Relaxed structures from a DFT study of Sn on Sb's site in AlSb (F-43m)

They can include metastable forms, forms that only their symmetry keeps from distorting, and reference structures, such as a clean host or a free molecule. Many lattices were held, and may come from another functional.

A supercell with the defect (32 Al, 31 Sb and 1 Sn atoms, charge -1), relaxed in r2SCAN:
64
Lattice="0 12.3673 0 -12.3673 0 0 0 0 12.3673" pbc="T T T"
Al -12.336 0.028 0.029
Al -6.197 0.001 0.002
Al -9.31 3.062 0.031
Al -3.079 3.09 0
Al -6.182 6.184 0.005
Al -0.001 6.173 0.002
Al -9.276 9.287 0
Al -3.095 9.273 0.004
Sn -10.825 1.545 1.544
Sb -4.636 1.545 1.546
Sb -7.727 4.635 1.529
Sb -10.821 7.729 1.546
Sb -4.639 7.729 1.546
Sb -1.548 10.816 1.529
Sb -1.551 4.641 1.563
Sb -7.73 10.82 1.564
Al -9.31 0.032 3.061
Al -3.078 0 3.091
Al -12.338 3.06 3.059
Al -6.194 3.089 3.091
Al -9.274 6.171 3.09
Al -3.095 6.187 3.088
Al -12.366 9.287 3.092
Al -6.182 9.275 3.087
Sb -7.728 1.528 4.638
Sb -1.548 1.564 4.642
Sb -10.837 4.637 4.636
Sb -4.639 4.636 4.637
Sb -7.731 7.729 4.637
Sb -1.544 7.729 4.637
Sb -10.807 10.82 4.642
Sb -4.637 10.822 4.636
Al -6.182 0.004 6.185
Al 0 0.002 6.173
Al -9.275 3.091 6.17
Al -3.094 3.088 6.187
Al -12.361 6.183 6.183
Al -6.186 6.182 6.182
Al -9.28 9.274 6.185
Al -3.089 9.277 6.181
Sb -10.821 1.546 7.73
Sb -4.638 1.546 7.73
Sb -7.731 4.636 7.729
Sb -1.544 4.637 7.73
Sb -10.821 7.729 7.729
Sb -4.637 7.73 7.73
Sb -7.73 10.823 7.731
Sb -1.545 10.823 7.73
Al -9.274 0.002 9.288
Al -3.094 0.005 9.274
Al -12.366 3.092 9.287
Al -6.182 3.087 9.274
Al -9.28 6.186 9.273
Al -3.089 6.182 9.277
Al -12.363 9.273 9.272
Al -6.185 9.278 9.278
Sb -1.547 1.528 10.819
Sb -7.729 1.565 10.823
Sb -10.807 4.642 10.82
Sb -4.637 4.636 10.822
Sb -7.73 7.73 10.823
Sb -1.545 7.729 10.823
Sb -10.836 10.818 10.817
Sb -4.639 10.824 10.824

A supercell with the defect (108 Al, 107 Sb and 1 Sn atoms, charge -1), relaxed in r2SCAN:
216
Lattice="0 18.5509 0 -18.5509 0 0 0 0 18.5509" pbc="T T T"
Al -18.519 0.028 0.024
Al -12.389 0.005 0.006
Al -6.179 0.002 0.001
Al -15.496 3.062 0.03
Al -9.281 3.089 0.004
Al -12.363 6.188 0.009
Al -6.18 6.185 0.001
Al -15.462 9.268 0.003
Al -9.272 9.278 -0.001
Al -3.09 9.278 -0.001
Al -18.546 12.376 0.005
Al -6.187 12.364 -0.001
Al -9.279 15.461 0.001
Al -3.096 15.453 0.006
Sn -17.011 1.544 1.547
Sb -4.626 1.547 1.541
Sb -13.911 4.636 1.527
Sb -7.729 4.637 1.546
Sb -17.007 7.714 1.543
Sb -10.815 7.741 1.548
Sb -4.645 7.743 1.549
Sb -13.916 10.82 1.547
Sb -7.73 10.821 1.546
Sb -1.543 10.822 1.546
Sb -17.003 13.929 1.548
Sb -10.815 13.901 1.545
Sb -4.643 13.901 1.545
Sb -7.729 17.005 1.546
Sb -1.549 17.001 1.525
Sb -10.832 1.548 1.552
Sb -1.553 4.643 1.564
Sb -13.911 17 1.566
Al -15.491 0.03 3.06
Al -9.279 0.002 3.09
Al -3.069 0.005 3.087
Al -18.52 3.067 3.062
Al -12.388 3.092 3.094
Al -6.177 3.089 3.088
Al -15.46 6.161 3.089
Al -9.277 6.183 3.091
Al -3.097 6.191 3.086
Al -18.546 9.268 3.087
Al -12.371 9.275 3.095
Al -6.188 9.281 3.095
Al -15.462 12.374 3.089
Al -9.272 12.364 3.093
Al -3.087 12.368 3.094
Al -12.362 15.453 3.084
Al -6.178 15.461 3.091
Al 0 15.481 3.092
Sb -13.911 1.525 4.641
Sb -7.728 1.545 4.637
Sb -1.549 1.568 4.641
Sb -17.023 4.643 4.646
Sb -10.823 4.632 4.634
Sb -4.637 4.638 4.639
Sb -13.917 7.719 4.632
Sb -7.73 7.729 4.639
Sb -1.546 7.729 4.639
Sb -17.004 10.82 4.635
Sb -10.822 10.821 4.64
Sb -4.637 10.823 4.64
Sb -13.913 13.914 4.639
Sb -7.728 13.914 4.638
Sb -1.541 13.919 4.635
Sb -16.989 17.002 4.643
Sb -10.822 17.003 4.639
Sb -4.63 17.014 4.63
Al -12.362 0.007 6.188
Al -6.179 0.001 6.182
Al -0.004 -0.001 6.164
Al -15.462 3.087 6.163
Al -9.276 3.091 6.183
Al -3.097 3.086 6.189
Al -18.543 6.192 6.191
Al -12.369 6.178 6.181
Al -6.183 6.182 6.182
Al -15.456 9.273 6.179
Al -9.277 9.274 6.184
Al -3.09 9.275 6.182
Al -12.368 12.369 6.182
Al -6.183 12.369 6.183
Al 0 12.368 6.181
Al -15.467 15.454 6.188
Al -9.275 15.461 6.181
Al -3.091 15.463 6.18
Sb -17.007 1.54 7.717
Sb -10.814 1.545 7.741
Sb -4.646 1.549 7.742
Sb -13.918 4.627 7.723
Sb -7.73 4.638 7.73
Sb -1.546 4.639 7.73
Sb -17.003 7.741 7.74
Sb -10.823 7.727 7.729
Sb -4.637 7.729 7.729
Sb -13.912 10.82 7.728
Sb -7.729 10.821 7.73
Sb -1.546 10.822 7.729
Sb -17.005 13.903 7.739
Sb -10.821 13.913 7.729
Sb -4.637 13.914 7.728
Sb -13.912 17.003 7.729
Sb -7.728 17.005 7.728
Sb -1.545 17.007 7.728
Al -15.461 0.002 9.27
Al -3.09 0 9.276
Al -18.547 3.088 9.269
Al -12.369 3.092 9.276
Al -6.188 3.095 9.281
Al -15.456 6.179 9.272
Al -9.277 6.183 9.275
Al -3.089 6.182 9.275
Al -12.367 9.274 9.275
Al -6.183 9.275 9.274
Al -0.001 9.28 9.279
Al -15.457 12.363 9.278
Al -9.276 12.368 9.275
Al -3.091 12.369 9.273
Al -12.368 15.461 9.274
Al -6.183 15.459 9.274
Al 0 15.461 9.275
Al -9.271 18.549 9.278
Sb -13.915 1.545 10.822
Sb -7.731 1.546 10.822
Sb -1.544 1.546 10.822
Sb -17.005 4.636 10.821
Sb -10.822 4.638 10.822
Sb -4.638 4.639 10.822
Sb -13.912 7.727 10.821
Sb -7.73 7.729 10.821
Sb -1.546 7.73 10.822
Sb -17.004 10.821 10.821
Sb -10.821 10.821 10.822
Sb -4.637 10.822 10.821
Sb -13.912 13.913 10.822
Sb -7.729 13.913 10.822
Sb -1.547 13.913 10.821
Sb -17.005 17.006 10.823
Sb -10.821 17.004 10.822
Sb -4.638 17.003 10.821
Al -18.547 0.004 12.374
Al -12.369 -0.001 12.368
Al -15.462 3.089 12.374
Al -9.275 3.091 12.366
Al -3.091 3.092 12.367
Al -12.369 6.182 12.369
Al -6.184 6.184 12.368
Al 0.001 6.184 12.369
Al -15.457 9.278 12.363
Al -9.276 9.275 12.368
Al -3.092 9.275 12.367
Al -12.367 12.369 12.369
Al -6.183 12.368 12.368
Al -0.002 12.363 12.363
Al -15.458 15.46 12.368
Al -9.276 15.459 12.368
Al -3.09 15.461 12.368
Al -6.189 18.548 12.363
Sb -17.006 1.548 13.928
Sb -10.817 1.545 13.908
Sb -4.647 1.542 13.902
Sb -13.913 4.638 13.915
Sb -7.73 4.637 13.914
Sb -1.545 4.637 13.914
Sb -17.005 7.742 13.907
Sb -10.821 7.728 13.914
Sb -4.638 7.73 13.913
Sb -13.911 10.82 13.913
Sb -7.73 10.821 13.913
Sb -1.547 10.821 13.913
Sb -17.003 13.9 13.903
Sb -10.822 13.915 13.915
Sb -4.638 13.913 13.914
Sb -13.915 17.007 13.916
Sb -7.731 17.004 13.915
Sb -1.546 17.003 13.913
Al -15.456 0.001 15.477
Al -9.279 -0.001 15.463
Al -3.097 0.006 15.453
Al -12.365 3.086 15.457
Al -6.182 3.091 15.459
Al -0.003 3.095 15.477
Al -15.467 6.189 15.454
Al -9.276 6.181 15.462
Al -3.091 6.183 15.459
Al -12.368 9.273 15.461
Al -6.183 9.275 15.459
Al -0.001 9.277 15.462
Al -15.457 12.366 15.461
Al -9.276 12.369 15.459
Al -3.09 12.369 15.461
Al -18.543 15.451 15.451
Al -12.367 15.464 15.463
Al -6.183 15.461 15.46
Sb -7.73 1.546 17.007
Sb -1.55 1.527 16.999
Sb -13.913 1.566 17.005
Sb -16.99 4.643 17
Sb -10.822 4.639 17.006
Sb -4.636 4.636 17.006
Sb -13.912 7.728 17.005
Sb -7.729 7.729 17.005
Sb -1.545 7.728 17.007
Sb -17.005 10.822 17.009
Sb -10.821 10.82 17.004
Sb -4.638 10.822 17.004
Sb -13.915 13.915 17.007
Sb -7.731 13.914 17.005
Sb -1.546 13.913 17.004
Sb -17.021 16.998 16.995
Sb -10.829 17.014 17.016
Sb -4.637 17.003 17.004
Al -3.073 3.094 18.547
Al -0.005 6.165 18.548
Al -12.37 12.365 18.549
Al -15.457 15.478 18.548

A supercell with the defect (32 Al, 31 Sb and 1 Sn atoms, charge -1), relaxed in HSE06 with r2SCAN's correction to the forces for the k-mesh:
64
Lattice="0 12.3073 0 -12.3073 0 0 0 0 12.3073" pbc="T T T"
Al -12.28 0.025 0.026
Al -6.165 0.003 0.002
Al -9.255 3.053 0.024
Al -3.064 3.075 0.001
Al 0 6.144 -0.001
Al -6.149 6.155 0.004
Al -9.231 9.243 0.002
Al -3.079 9.229 0.004
Sn -10.768 1.539 1.538
Sb -4.615 1.539 1.54
Sb -7.687 4.619 1.524
Sb -10.77 7.692 1.539
Sb -4.615 7.692 1.538
Sb -1.542 10.765 1.525
Sb -1.542 4.619 1.552
Sb -7.688 10.766 1.553
Al -12.282 3.051 3.05
Al -9.256 0.027 3.051
Al -3.066 -0.001 3.076
Al -6.163 3.078 3.076
Al -9.231 6.142 3.074
Al -3.079 6.157 3.071
Al -6.152 9.228 3.072
Al 0 9.241 3.077
Sb -7.688 1.525 4.619
Sb -1.543 1.552 4.618
Sb -10.783 4.618 4.617
Sb -4.616 4.615 4.615
Sb -7.697 7.691 4.613
Sb -1.538 7.692 4.615
Sb -10.756 10.766 4.619
Sb -4.616 10.769 4.615
Al -0.001 0 6.143
Al -9.232 3.076 6.141
Al -6.151 0.005 6.155
Al -3.078 3.072 6.154
Al -12.301 6.156 6.154
Al -6.159 6.151 6.152
Al -9.235 9.23 6.155
Al -3.077 9.23 6.154
Sb -10.769 1.537 7.692
Sb -4.615 1.538 7.691
Sb -7.697 4.611 7.693
Sb -1.534 4.611 7.69
Sb -10.769 7.692 7.692
Sb -4.619 7.689 7.696
Sb -7.692 10.769 7.693
Sb -1.539 10.769 7.692
Al -9.23 0 9.24
Al -3.078 0.006 9.229
Al -12.305 3.076 9.241
Al -6.151 3.071 9.227
Al -3.073 6.148 9.231
Al -9.236 6.157 9.228
Al -12.302 9.229 9.228
Al -6.156 9.233 9.236
Sb -1.541 1.524 10.766
Sb -7.689 1.552 10.765
Sb -10.756 4.62 10.765
Sb -4.614 4.61 10.771
Sb -7.695 7.691 10.774
Sb -1.538 7.692 10.769
Sb -10.782 10.765 10.765
Sb -4.616 10.773 10.773

A supercell with the defect (32 Al, 31 Sb and 1 Sn atoms, charge -1), relaxed in PBEsol with r2SCAN's correction to the forces for the k-mesh:
64
Lattice="0 12.3379 0 -12.3379 0 0 0 0 12.3379" pbc="T T T"
Al -12.306 0.032 0.032
Al -6.184 0.003 0.002
Al -9.285 3.053 0.032
Al -3.069 3.082 0.002
Al -12.335 6.154 0.002
Al -6.167 6.171 0.003
Al -9.256 9.268 0.002
Al -3.087 9.251 0.003
Sn -10.796 1.542 1.542
Sb -4.627 1.542 1.542
Sb -7.711 4.627 1.523
Sb -10.796 7.711 1.542
Sb -4.627 7.711 1.542
Sb -1.543 10.795 1.523
Sb -1.543 4.627 1.561
Sb -7.711 10.795 1.561
Al -9.285 0.032 3.052
Al -3.069 0.003 3.082
Al -12.306 3.053 3.052
Al -6.184 3.082 3.082
Al -9.256 6.154 3.082
Al -3.087 6.171 3.081
Al -12.335 9.268 3.082
Al -6.167 9.251 3.081
Sb -7.711 1.523 4.628
Sb -1.543 1.561 4.628
Sb -10.815 4.627 4.628
Sb -4.63 4.622 4.622
Sb -7.716 7.708 4.622
Sb -1.538 7.714 4.622
Sb -10.777 10.795 4.628
Sb -4.624 10.8 4.622
Al -12.335 0.003 6.154
Al -6.167 0.003 6.171
Al -9.256 3.082 6.154
Al -3.087 3.081 6.171
Al -12.334 6.171 6.171
Al -6.172 6.166 6.166
Al -9.257 9.251 6.171
Al -3.081 9.257 6.166
Sb -10.796 1.542 7.711
Sb -4.627 1.542 7.711
Sb -7.716 4.622 7.708
Sb -1.538 4.622 7.715
Sb -10.796 7.711 7.711
Sb -4.627 7.711 7.711
Sb -7.716 10.8 7.715
Sb -1.538 10.8 7.708
Al -9.256 0.003 9.268
Al -3.087 0.003 9.251
Al -12.335 3.082 9.268
Al -6.167 3.081 9.251
Al -9.257 6.171 9.251
Al -3.081 6.166 9.256
Al -12.334 9.251 9.251
Al -6.172 9.257 9.256
Sb -1.543 1.523 10.795
Sb -7.711 1.561 10.795
Sb -10.777 4.627 10.795
Sb -4.624 4.622 10.8
Sb -7.716 7.714 10.8
Sb -1.538 7.708 10.8
Sb -10.815 10.795 10.795
Sb -4.63 10.8 10.8
